Relaxed structures: GeS2

Films of GeS2 with (110) faces were cut to different thicknesses. Each has the bulk's composition, and bare surfaces. The in-plane lattice was held at the bulk's, and all atoms relaxed.

The (110) surface of GeS2 (I-42d), 11.8 Å film, relaxed in PBEsol (GPAW):
18
Lattice="5.994 -0.0002 0 -0.819 5.9378 0 0 0 22.9245" pbc="T T F"
S 4.256 3.906 5.636
S 2.238 0.794 6.592
Ge 2.955 2.893 6.83
S 5.124 0.648 8.508
S 1.716 3.679 8.49
Ge 2.186 5.866 8.505
S 2.143 0.701 10.426
Ge 0.017 0.019 10.466
S 4.765 3.76 10.534
S 5.174 0.791 12.39
Ge -0.392 2.988 12.459
S 1.733 3.669 12.499
S 2.125 0.71 14.435
Ge 2.595 2.897 14.42
S 4.715 3.617 14.416
Ge 2.546 5.862 16.094
S 1.829 3.763 16.332
S 4.666 0.937 17.288

The (110) surface of GeS2 (I-42d), 13.8 Å film, relaxed in PBEsol (GPAW):
21
Lattice="5.994 -0.0002 0 -0.819 5.9378 0 0 0 24.8936" pbc="T T F"
S 4.24 3.895 5.626
S 2.228 0.782 6.585
Ge 2.942 2.882 6.822
S 5.113 0.635 8.506
S 1.703 3.667 8.483
Ge 2.174 5.855 8.498
S 2.13 0.692 10.417
Ge 0.006 0.005 10.464
S 4.762 3.743 10.519
S 5.171 0.77 12.395
Ge -0.407 2.967 12.447
S 1.712 3.679 12.498
Ge 2.584 2.962 14.43
S 4.705 3.678 14.375
S 2.193 0.764 14.477
Ge 3.079 0.015 16.396
S 5.181 0.781 16.411
S 1.838 3.755 16.387
Ge -0.684 5.599 18.071
S 2.117 0.654 18.308
S 4.483 4.174 19.267
